Relaxed structures: PbSnO2Te

In PbSnO2Te, every Sn atom was replaced by Ti or Ge. Each began in the structure of PbSnO2Te, and the atoms and the lattice relaxed within its symmetry.

PbGeO2Te (I4mm), held on the lattice of PbSnO2Te, relaxed in PBEsol:
{"group": "I4mm", "cell": {"a": 3.778, "c": 13.485}, "sites": [["Ge", "2a", 0, 0, 0.3247], ["O", "4b", 0, 0.5, 0.2627], ["Pb", "2a", 0, 0, 0.6559], ["Te", "2a", 0, 0, 0.9942]]}
